Relaxed structures: GaAlP2

One point defect at a time was put into GaAlP2: Ga vacancy; Al-on-Ga antisite; P vacancy (next to 3 Al and 1 Ga). The perfect cell has 28 atoms. Its lattice was held, and the atoms relaxed.

A neutral Ga vacancy in GaAlP2 (R3m), 28-atom cell, spin-polarized, relaxed in PBE (VASP):
{"group": "R3", "cell": {"a": 10.301, "c": 19.069}, "sites": [["Al", "3a", 0, 0, 0.5718], ["Al", "9b", 0.0468, 0.2363, 0.2368], ["Al", "9b", 0.1444, 0.7141, 0.573], ["Ga", "9b", 0.0494, 0.2425, 0.7381], ["Ga", "9b", 0.1428, 0.7187, 0.0716], ["P", "3a", 0, 0, 0.4468], ["P", "3a", 0, 0, 0.9479], ["P", "9b", 0.0455, 0.2295, 0.1122], ["P", "9b", 0.0468, 0.238, 0.6125], ["P", "9b", 0.1425, 0.7137, 0.9463], ["P", "9b", 0.1435, 0.7151, 0.447]]}

A neutral Al-on-Ga antisite in GaAlP2 (R3m), 28-atom cell, relaxed in PBE (VASP):
{"group": "R3", "cell": {"a": 10.301, "c": 19.069}, "sites": [["Al", "3a", 0, 0, 0.0712], ["Al", "3a", 0, 0, 0.5716], ["Al", "9b", 0.0477, 0.2382, 0.2382], ["Al", "9b", 0.1429, 0.7143, 0.5716], ["Ga", "9b", 0.0475, 0.238, 0.7381], ["Ga", "9b", 0.1429, 0.7143, 0.0713], ["P", "3a", 0, 0, 0.4467], ["P", "3a", 0, 0, 0.9463], ["P", "9b", 0.0475, 0.2375, 0.1133], ["P", "9b", 0.0476, 0.2381, 0.6128], ["P", "9b", 0.1428, 0.7143, 0.4467], ["P", "9b", 0.1429, 0.7143, 0.946]]}
